Crystal record: ZnZrIrNi (F-43m)

This crystal was derived from MgZrIrCo (F-43m) by replacing Co by Ni, then replacing Mg by Zn.

How was it computed?
Our DFT code relaxed the cell in r2SCAN, with our DFT code's soft PAW datasets, plane waves to 500 eV, Gaussian smearing of 0.1 eV. A copy was also relaxed with the hybrid HSE06 (our DFT code), PBEsol (our DFT code) and the machine-learned potential SevenNet-l3i5.

Computing times, on virtual CPUs of a shared AMD EPYC server
Method | k-points | One run
r2SCAN (our DFT code) | 10×10×10 | 28 s on 1 CPU
r2SCAN (VASP) | 10×10×10 | not given
PBEsol (our DFT code) | 10×10×10 | 31 s on 1 CPU
r2SCAN-L (VASP) | 10×10×10 | not given
rSCAN (GPAW) | 10×10×10 | not given
HSE06 (our DFT code) | 8×8×8 | 43 s on 4 CPUs
SevenNet-l3i5 | n/a | under 1 s on 1 CPU
One run is the wall time to compute the 4-atom cell from scratch, at fixed geometry with those k-points, plus any analysis of its bands, orbitals and charges, which differs between methods.

A machine-learned potential finds that this structure, once disturbed, distorts and gains at least 17 meV per atom. The properties listed below are for a state with no moment on Ni. The Fermi velocity is from interpolated bands, which at times puts it 10 to 20% too low. HSE06 tends to make a metal's bands too wide and its moments too large, so a GGA is often nearer to measurement. The density of states is a broadened average over interpolated bands, and can be 20% or more from the value at the Fermi level itself.

Where are the atoms?
The crystal is cubic (F-43m). Its primitive cell in POSCAR format:
ZnZrIrNi
1.0
-3.1049 -2.1955 -2.1955
0 -4.391 0
-3.1049 -2.1955 2.1955
Zn Ni Zr Ir
1 1 1 1
Direct
0 0 0
0.75 0.75 0.75
0.5 0.5 0.5
0.25 0.25 0.25

What does the calculation predict?
Property | r2SCAN | HSE06 | PBEsol | SevenNet-l3i5
Formation energy (eV/atom) | −0.551 | −0.594 | −0.504 | −0.527
Volume per atom (Å³) | 14.97 | 14.98 | 14.72 | 15.44
Bulk modulus (GPa) | n/a | n/a | n/a | 167
Density of states at E_F (states/eV per atom) | 0.61 | 0.52 | 0.63 | n/a
Highest phonon at Γ (cm⁻¹) | 218 | 217 | 218 | 144
Mean Fermi velocity (10⁵ m/s) | 4.5 | 5.4 | 4.3 | n/a

It has no band gap in r2SCAN. It has none in HSE06 either.

What is known of its stability?
At 0 K, r2SCAN finds no imaginary vibration at the zone centre, though PBEsol finds it unstable against strain.